Relaxed structures: YTi2Ga4

In YTi2Ga4, one Ga atom in 16 was replaced by Al or Si. All runs used one cell of 28 atoms, in which the atoms and the lattice relaxed.

YTi2Ga4 (I4/mmm), relaxed in r2SCAN (VASP):
{"group": "I4/mmm", "cell": {"a": 6.715, "c": 5.453}, "sites": [["Ga", "8h", 0.1965, 0.1965, 0.5], ["Ti", "4d", 0, 0.5, 0.25], ["Y", "2a", 0, 0, 0]]}

Al substituting for Ga in YTi2Ga4 (I4/mmm), 1 in 16, relaxed in r2SCAN (VASP):
{"group": "Imm2", "cell": {"a": 9.514, "b": 10.902, "c": 9.498}, "sites": [["Al", "2a", 0, 0, 0.8039], ["Ga", "2a", 0, 0, 0.1923], ["Ga", "2b", 0, 0.5, 0.1988], ["Ga", "2b", 0, 0.5, 0.8063], ["Ga", "4c", 0.1959, 0.5, 0.0002], ["Ga", "4c", 0.197, 0, 0.999], ["Ga", "4d", 0, 0.2422, 0.6966], ["Ga", "4d", 0, 0.2493, 0.3042], ["Ga", "8e", 0.1962, 0.25, 0.5002], ["Ti", "8e", 0.248, 0.3744, 0.2496], ["Ti", "8e", 0.2488, 0.3756, 0.7502], ["Y", "2a", 0, 0, 0.4955], ["Y", "2b", 0, 0.5, 0.5033], ["Y", "4d", 0, 0.2518, 0.0003]]}

Al substituting for Ga in YTi2Ga4 (I4/mmm), 1 in 16, relaxed in LDA (GPAW):
{"group": "Imm2", "cell": {"a": 9.386, "b": 10.641, "c": 9.369}, "sites": [["Al", "2a", 0, 0, 0.8028], ["Ga", "2a", 0, 0, 0.1936], ["Ga", "2b", 0, 0.5, 0.2], ["Ga", "2b", 0, 0.5, 0.8044], ["Ga", "4c", 0.1978, 0.5, 0.0004], ["Ga", "4c", 0.1986, 0, 0.9989], ["Ga", "4d", 0, 0.2444, 0.698], ["Ga", "4d", 0, 0.2492, 0.3027], ["Ga", "8e", 0.1978, 0.2503, 0.5002], ["Ti", "8e", 0.2481, 0.3741, 0.2496], ["Ti", "8e", 0.2492, 0.3757, 0.7502], ["Y", "2a", 0, 0, 0.4952], ["Y", "2b", 0, 0.5, 0.5031], ["Y", "4d", 0, 0.2523, 0.0005]]}

Si substituting for Ga in YTi2Ga4 (I4/mmm), 1 in 16, relaxed in r2SCAN (VASP):
{"group": "Imm2", "cell": {"a": 9.442, "b": 10.932, "c": 9.476}, "sites": [["Ga", "2a", 0, 0, 0.2003], ["Ga", "2b", 0, 0.5, 0.1952], ["Ga", "2b", 0, 0.5, 0.8016], ["Ga", "4c", 0.1937, 0, 0.0008], ["Ga", "4c", 0.1952, 0.5, 0.9993], ["Ga", "4d", 0, 0.2528, 0.3028], ["Ga", "4d", 0, 0.2565, 0.6945], ["Ga", "8e", 0.1953, 0.2487, 0.4997], ["Si", "2a", 0, 0, 0.8069], ["Ti", "8e", 0.245, 0.1238, 0.7512], ["Ti", "8e", 0.2489, 0.1255, 0.2493], ["Y", "2a", 0, 0, 0.505], ["Y", "2b", 0, 0.5, 0.4977], ["Y", "4d", 0, 0.247, 0.9987]]}

Si substituting for Ga in YTi2Ga4 (I4/mmm), 1 in 16, relaxed in LDA (GPAW):
{"group": "Imm2", "cell": {"a": 9.318, "b": 10.663, "c": 9.351}, "sites": [["Ga", "2a", 0, 0, 0.2013], ["Ga", "2b", 0, 0.5, 0.1971], ["Ga", "2b", 0, 0.5, 0.8004], ["Ga", "4c", 0.1959, 0, 0.0012], ["Ga", "4c", 0.1969, 0.5, 0.9992], ["Ga", "4d", 0, 0.2522, 0.3013], ["Ga", "4d", 0, 0.2544, 0.6965], ["Ga", "8e", 0.197, 0.2486, 0.4997], ["Si", "2a", 0, 0, 0.8044], ["Ti", "8e", 0.2454, 0.1236, 0.7512], ["Ti", "8e", 0.2491, 0.1255, 0.2493], ["Y", "2a", 0, 0, 0.5042], ["Y", "2b", 0, 0.5, 0.498], ["Y", "4d", 0, 0.2479, 0.9988]]}
